Relaxed structures: Hf2Ti2VN5

One point defect at a time was put into Hf2Ti2VN5: N vacancy (next to 3 Ti and 3 V); Ti vacancy; V vacancy. The perfect cell has 40 atoms. Its lattice was held, and the atoms relaxed.

Hf2Ti2VN5 (R-3m), relaxed in r2SCAN:
{"group": "R-3m", "cell": {"a": 3.072, "c": 37.368}, "sites": [["Hf", "6c", 0, 0, 0.2972], ["N", "3a", 0, 0, 0], ["N", "6c", 0, 0, 0.1975], ["N", "6c", 0, 0, 0.4052], ["Ti", "6c", 0, 0, 0.1051], ["V", "3b", 0, 0, 0.5]]}

A neutral N vacancy (next to 3 Ti and 3 V) in Hf2Ti2VN5 (R-3m), 40-atom cell, relaxed in r2SCAN:
{"group": "R3m", "cell": {"a": 6.143, "c": 37.368}, "sites": [["Hf", "3a", 0, 0, 0.2026], ["Hf", "3a", 0, 0, 0.7972], ["Hf", "9b", 0.0005, 0.5003, 0.7972], ["Hf", "9b", 0.001, 0.5005, 0.2031], ["N", "3a", 0, 0, 0.0948], ["N", "3a", 0, 0, 0.4998], ["N", "3a", 0, 0, 0.6974], ["N", "3a", 0, 0, 0.9054], ["N", "9b", 0.0006, 0.5003, 0.0946], ["N", "9b", 0.0006, 0.5003, 0.5001], ["N", "9b", 0.0009, 0.5004, 0.3026], ["N", "9b", 0.0013, 0.5007, 0.9056], ["N", "9b", 0.17, 0.34, 0.0296], ["Ti", "3a", 0, 0, 0.3946], ["Ti", "3a", 0, 0, 0.6054], ["Ti", "9b", 0.0098, 0.5049, 0.6044], ["Ti", "9b", 0.1707, 0.3414, 0.7279], ["V", "3a", 0, 0, 0.0008], ["V", "9b", 0.1748, 0.3496, 0.3346]]}

A neutral N vacancy (next to 3 Ti and 3 V) in Hf2Ti2VN5 (R-3m), 40-atom cell, relaxed in PBEsol:
{"group": "R3m", "cell": {"a": 6.1, "c": 37.158}, "sites": [["Hf", "3a", 0, 0, 0.2028], ["Hf", "3a", 0, 0, 0.7971], ["Hf", "9b", 0.0003, 0.5002, 0.7971], ["Hf", "9b", 0.0008, 0.5004, 0.2032], ["N", "3a", 0, 0, 0.0943], ["N", "3a", 0, 0, 0.4999], ["N", "3a", 0, 0, 0.6976], ["N", "3a", 0, 0, 0.9058], ["N", "9b", 0.0003, 0.5001, 0.5001], ["N", "9b", 0.0004, 0.5002, 0.0942], ["N", "9b", 0.001, 0.5005, 0.3028], ["N", "9b", 0.0016, 0.5008, 0.9061], ["N", "9b", 0.1699, 0.3398, 0.0292], ["Ti", "3a", 0, 0, 0.3946], ["Ti", "3a", 0, 0, 0.6054], ["Ti", "9b", 0.0116, 0.5058, 0.6042], ["Ti", "9b", 0.1702, 0.3405, 0.7281], ["V", "3a", 0, 0, 0.0003], ["V", "9b", 0.1762, 0.3523, 0.3348]]}

A neutral Ti vacancy in Hf2Ti2VN5 (R-3m), 40-atom cell, relaxed in r2SCAN:
{"group": "R3m", "cell": {"a": 6.143, "c": 37.368}, "sites": [["Hf", "3a", 0, 0, 0.2971], ["Hf", "3a", 0, 0, 0.7017], ["Hf", "9b", 0.0013, 0.5006, 0.2975], ["Hf", "9b", 0.0048, 0.5024, 0.7045], ["N", "3a", 0, 0, 0.0007], ["N", "3a", 0, 0, 0.1984], ["N", "3a", 0, 0, 0.4054], ["N", "3a", 0, 0, 0.5949], ["N", "3a", 0, 0, 0.8027], ["N", "9b", 0.0027, 0.5013, 0.5952], ["N", "9b", 0.0054, 0.5027, 0.0006], ["N", "9b", 0.0147, 0.5073, 0.4034], ["N", "9b", 0.1689, 0.3379, 0.5302], ["N", "9b", 0.1707, 0.3414, 0.1357], ["Ti", "3a", 0, 0, 0.8922], ["Ti", "9b", 0.0017, 0.5009, 0.1057], ["Ti", "9b", 0.1699, 0.3399, 0.2289], ["V", "3a", 0, 0, 0.5046], ["V", "9b", 0.1834, 0.3669, 0.8306]]}

A neutral Ti vacancy in Hf2Ti2VN5 (R-3m), 40-atom cell, relaxed in PBEsol:
{"group": "R3m", "cell": {"a": 6.1, "c": 37.158}, "sites": [["Hf", "3a", 0, 0, 0.2972], ["Hf", "3a", 0, 0, 0.7018], ["Hf", "9b", 0.0009, 0.5005, 0.2974], ["Hf", "9b", 0.0042, 0.5021, 0.7046], ["N", "3a", 0, 0, 0.0007], ["N", "3a", 0, 0, 0.198], ["N", "3a", 0, 0, 0.4058], ["N", "3a", 0, 0, 0.5945], ["N", "3a", 0, 0, 0.8035], ["N", "9b", 0.0024, 0.5012, 0.5946], ["N", "9b", 0.0046, 0.5023, 0.0006], ["N", "9b", 0.0135, 0.5067, 0.4042], ["N", "9b", 0.1683, 0.3365, 0.5298], ["N", "9b", 0.1698, 0.3396, 0.1359], ["Ti", "3a", 0, 0, 0.8927], ["Ti", "9b", 0.001, 0.5005, 0.1055], ["Ti", "9b", 0.1688, 0.3377, 0.2288], ["V", "3a", 0, 0, 0.5038], ["V", "9b", 0.1818, 0.3635, 0.8309]]}

A neutral V vacancy in Hf2Ti2VN5 (R-3m), 40-atom cell, relaxed in r2SCAN:
{"group": "R-3m", "cell": {"a": 6.143, "c": 37.368}, "sites": [["Hf", "6c", 0, 0, 0.2966], ["Hf", "18h", 0.0006, 0.5003, 0.2972], ["N", "3a", 0, 0, 0], ["N", "6c", 0, 0, 0.1975], ["N", "6c", 0, 0, 0.4058], ["N", "9e", 0, 0.5, 0], ["N", "18h", 0.0017, 0.5009, 0.4051], ["N", "18h", 0.0107, 0.5054, 0.8019], ["Ti", "6c", 0, 0, 0.1045], ["Ti", "18h", 0.0107, 0.5054, 0.1075], ["V", "9d", 0, 0.5, 0.5]]}

A neutral V vacancy in Hf2Ti2VN5 (R-3m), 40-atom cell, relaxed in PBEsol:
{"group": "R-3m", "cell": {"a": 6.1, "c": 37.158}, "sites": [["Hf", "6c", 0, 0, 0.2965], ["Hf", "18h", 0.0004, 0.5002, 0.297], ["N", "3a", 0, 0, 0], ["N", "6c", 0, 0, 0.1973], ["N", "6c", 0, 0, 0.4062], ["N", "9e", 0, 0.5, 0], ["N", "18h", 0.0019, 0.5009, 0.4057], ["N", "18h", 0.0098, 0.5049, 0.8025], ["Ti", "6c", 0, 0, 0.1042], ["Ti", "18h", 0.0099, 0.505, 0.1072], ["V", "9d", 0, 0.5, 0.5]]}
